Relaxed structures: SnSi4C5

A uniaxial stress strained SnSi4C5 along [0001]. Positive strain is tensile. Indices refer to the conventional cell of the ordered crystal (R3m). The atoms and the rest of the lattice relaxed, so that the only stress is the imposed one.

SnSi4C5 (R3m), -1.6% uniaxial strain along [0001], relaxed in PBE (VASP):
{"group": "R3m", "cell": {"a": 3.198, "c": 38.808}, "sites": [["C", "3a", 0, 0, 0.0061], ["C", "3a", 0, 0, 0.1333], ["C", "3a", 0, 0, 0.403], ["C", "3a", 0, 0, 0.5933], ["C", "3a", 0, 0, 0.8638], ["Si", "3a", 0, 0, 0.085], ["Si", "3a", 0, 0, 0.3544], ["Si", "3a", 0, 0, 0.5459], ["Si", "3a", 0, 0, 0.8154], ["Sn", "3a", 0, 0, 0.9499]]}

SnSi4C5 (R3m), -0.8% uniaxial strain along [0001], relaxed in PBE (VASP):
{"group": "R3m", "cell": {"a": 3.195, "c": 39.124}, "sites": [["C", "3a", 0, 0, 0.0061], ["C", "3a", 0, 0, 0.1333], ["C", "3a", 0, 0, 0.4029], ["C", "3a", 0, 0, 0.5932], ["C", "3a", 0, 0, 0.8637], ["Si", "3a", 0, 0, 0.085], ["Si", "3a", 0, 0, 0.3545], ["Si", "3a", 0, 0, 0.5459], ["Si", "3a", 0, 0, 0.8155], ["Sn", "3a", 0, 0, 0.95]]}

SnSi4C5 (R3m), +0.8% uniaxial strain along [0001], relaxed in PBE (VASP):
{"group": "R3m", "cell": {"a": 3.19, "c": 39.755}, "sites": [["C", "3a", 0, 0, 0.0061], ["C", "3a", 0, 0, 0.1332], ["C", "3a", 0, 0, 0.4028], ["C", "3a", 0, 0, 0.5929], ["C", "3a", 0, 0, 0.8636], ["Si", "3a", 0, 0, 0.0852], ["Si", "3a", 0, 0, 0.3546], ["Si", "3a", 0, 0, 0.546], ["Si", "3a", 0, 0, 0.8156], ["Sn", "3a", 0, 0, 0.95]]}

SnSi4C5 (R3m), +1.6% uniaxial strain along [0001], relaxed in PBE (VASP):
{"group": "R3m", "cell": {"a": 3.187, "c": 40.07}, "sites": [["C", "3a", 0, 0, 0.0061], ["C", "3a", 0, 0, 0.1331], ["C", "3a", 0, 0, 0.4028], ["C", "3a", 0, 0, 0.5928], ["C", "3a", 0, 0, 0.8635], ["Si", "3a", 0, 0, 0.0853], ["Si", "3a", 0, 0, 0.3547], ["Si", "3a", 0, 0, 0.546], ["Si", "3a", 0, 0, 0.8157], ["Sn", "3a", 0, 0, 0.95]]}

SnSi4C5 (R3m), +1.6% uniaxial strain along [0001], other dimensions held, relaxed in PBE (VASP):
{"group": "R3m", "cell": {"a": 3.192, "c": 40.07}, "sites": [["C", "3a", 0, 0, 0.1365], ["C", "3a", 0, 0, 0.4071], ["C", "3a", 0, 0, 0.5972], ["C", "3a", 0, 0, 0.8669], ["C", "3a", 0, 0, 0.9939], ["Si", "3a", 0, 0, 0.1843], ["Si", "3a", 0, 0, 0.454], ["Si", "3a", 0, 0, 0.6453], ["Si", "3a", 0, 0, 0.9147], ["Sn", "3a", 0, 0, 0.05]]}
